Relaxed structures: Hf4InN

The amount of Sn in Hf4InN was varied, by putting it in place of one Hf atom (site 3 of 5) in cells of 24 and 12 atoms. In each cell the atoms and the lattice relaxed.

Hf4InN (P2/m), relaxed in PBEsol:
{"group": "P2/m", "cell": {"a": 5.385, "b": 3.194, "c": 12.903, "beta": 98.31}, "sites": [["Hf", "1a", 0, 0, 0], ["Hf", "1e", 0.5, 0.5, 0], ["Hf", "2m", 0.1333, 0, 0.3983], ["Hf", "2m", 0.4379, 0, 0.2112], ["Hf", "2n", 0.0735, 0.5, 0.8039], ["In", "2n", 0.3532, 0.5, 0.5989], ["N", "2m", 0.2923, 0, 0.8988]]}

Hf4InN (P2/m), relaxed in HSE06:
{"group": "P2/m", "cell": {"a": 5.439, "b": 3.229, "c": 13.035, "beta": 98.3}, "sites": [["Hf", "1a", 0, 0, 0], ["Hf", "1e", 0.5, 0.5, 0], ["Hf", "2m", 0.1315, 0, 0.3963], ["Hf", "2m", 0.4449, 0, 0.2104], ["Hf", "2n", 0.0713, 0.5, 0.8044], ["In", "2n", 0.3526, 0.5, 0.5986], ["N", "2m", 0.2898, 0, 0.9006]]}

Sn substituting for Hf (site 3 of 5) in Hf4InN (P2/m), 6.25% Sn, relaxed in r2SCAN:
24
Lattice="-5.4468 3.2318 -0.0612 -5.4468 -3.2318 -0.0612 3.7101 0 12.8677" pbc="T T T"
Hf -10.874 0 -0.069
N -7.26 0 1.231
N -1.814 0 1.289
Hf -6.277 -1.596 2.419
Hf -6.277 1.596 2.419
Hf -8.938 0 2.633
Hf -3.517 0 2.628
Sn -0.049 0 4.965
In -2.649 -1.628 5.118
Hf -5.39 0 5.115
In -2.649 1.628 5.118
Hf -1.688 0 7.59
In -4.507 -1.607 7.675
Hf -7.158 0 7.681
In -4.507 1.607 7.675
Hf -3.699 0 10.1
Hf 1.733 0 10.135
Hf -0.95 -1.618 10.313
Hf -0.95 1.618 10.313
N -5.406 0 11.485
N 0.054 0 11.536
Hf -4.437 -1.616 12.76
Hf -1.739 0 12.8
Hf -4.437 1.616 12.76

Sn substituting for Hf (site 3 of 5) in Hf4InN (P2/m), 6.25% Sn, relaxed in PBEsol:
24
Lattice="-5.4152 3.1985 -0.0594 -5.4152 -3.1985 -0.0594 3.6854 0 12.7717" pbc="T T T"
Hf -10.804 0 -0.064
Hf -5.41 0 -0.06
N -7.223 0 1.227
N -1.807 0 1.283
Hf -6.274 -1.584 2.418
Hf -6.274 1.584 2.418
Hf -8.913 0 2.607
Hf -3.527 0 2.604
Sn -0.047 0 4.949
In -2.655 -1.606 5.082
Hf -5.383 0 5.081
In -2.655 1.606 5.082
Hf -1.679 0 7.535
In -4.472 -1.595 7.614
Hf -7.108 0 7.62
In -4.472 1.595 7.614
Hf -3.652 0 10.02
Hf 1.752 0 10.06
Hf -0.923 -1.599 10.234
Hf -0.923 1.599 10.234
N -5.364 0 11.387
N 0.064 0 11.44
Hf -4.412 -1.599 12.667
Hf -4.412 1.599 12.667

Sn substituting for Hf (site 3 of 5) in Hf4InN (P2/m), 6.25% Sn, relaxed in HSE06:
24
Lattice="-5.4535 3.2408 -0.0552 -5.4535 -3.2408 -0.0552 3.7002 0 12.889" pbc="T T T"
Hf 0.014 0 0.055
N -7.264 0 1.237
N -1.811 0 1.291
Hf -6.277 -1.598 2.424
Hf -6.277 1.598 2.424
Hf -8.931 0 2.646
Hf -3.501 0 2.634
Sn -0.047 0 4.966
In -2.649 -1.637 5.132
Hf -5.387 0 5.131
In -2.649 1.637 5.132
Hf -1.702 0 7.611
In -4.529 -1.612 7.693
Hf -7.184 0 7.712
In -4.529 1.612 7.693
Hf -3.738 0 10.131
Hf 1.699 0 10.158
Hf -0.968 -1.622 10.334
Hf -0.968 1.622 10.334
N -5.439 0 11.522
N 0.026 0 11.568
Hf -4.456 -1.622 12.79
Hf -1.761 0 12.824
Hf -4.456 1.622 12.79

Sn substituting for Hf (site 3 of 5) in Hf4InN (P2/m), 12.5% Sn, relaxed in r2SCAN:
12
Lattice="0 -3.2555 0 -5.4884 0 -0.1286 1.5934 0 -12.7103" pbc="T T T"
Hf -3.891 0 -12.801
N -0.264 0 -11.439
Hf 0.702 -1.628 -10.255
Hf -2.003 0 -10.136
Sn -3.869 0 -7.829
In -1.071 -1.628 -7.677
In -2.762 -1.628 -5.067
Hf 0.04 0 -5.145
Hf -1.932 0 -2.694
Hf -4.648 -1.628 -2.618
N -3.681 0 -1.364
Hf -2.736 -1.628 -0.073

Sn substituting for Hf (site 3 of 5) in Hf4InN (P2/m), 12.5% Sn, relaxed in PBEsol:
12
Lattice="0 -3.2203 0 -5.4667 0 -0.1134 1.6201 0 -12.6128" pbc="T T T"
Hf -3.832 0 -12.683
N -0.229 0 -11.346
Hf 0.702 -1.61 -10.159
Hf -1.981 0 -10.062
Sn -3.829 0 -7.742
In -1.058 -1.61 -7.609
Hf 0.037 0 -5.105
In -2.753 -1.61 -5.028
Hf -1.894 0 -2.667
Hf -4.606 -1.61 -2.587
N -3.653 0 -1.357
Hf -2.717 -1.61 -0.068

Sn substituting for Hf (site 3 of 5) in Hf4InN (P2/m), 12.5% Sn, relaxed in HSE06:
12
Lattice="0 -3.267 0 -5.4877 0 -0.1342 1.5806 0 -12.727" pbc="T T T"
Hf 1.573 0 -12.69
N -0.28 0 -11.456
Hf 0.702 -1.634 -10.28
Hf -1.998 0 -10.144
Sn -3.864 0 -7.849
In -1.065 -1.634 -7.689
Hf 0.042 0 -5.154
In -2.76 -1.634 -5.081
Hf -1.958 0 -2.699
Hf -4.65 -1.634 -2.629
N -3.696 0 -1.359
Hf -2.744 -1.634 -0.07
